Relaxed structures: FeSb2

The crystal structure of FeSb2 was changed from Pnnm to Pnn2, I4/mcm or pyrite. The composition was held, and the atoms and the lattice relaxed within each structure's symmetry.

FeSb2 (I4/mcm), spin-polarized, not the ground state, relaxed in PBEsol (VASP):
{"group": "I4/mcm", "cell": {"a": 6.393, "c": 5.575}, "sites": [["Fe", "4a", 0, 0, 0.25], ["Sb", "8h", 0.164, 0.336, 0]]}

FeSb2 (Pa-3), spin-polarized, relaxed in PBEsol (VASP):
{"group": "Pa-3", "cell": {"a": 6.252}, "sites": [["Fe", "4a", 0, 0, 0], ["Sb", "8c", 0.1353, 0.6353, 0.8647]]}
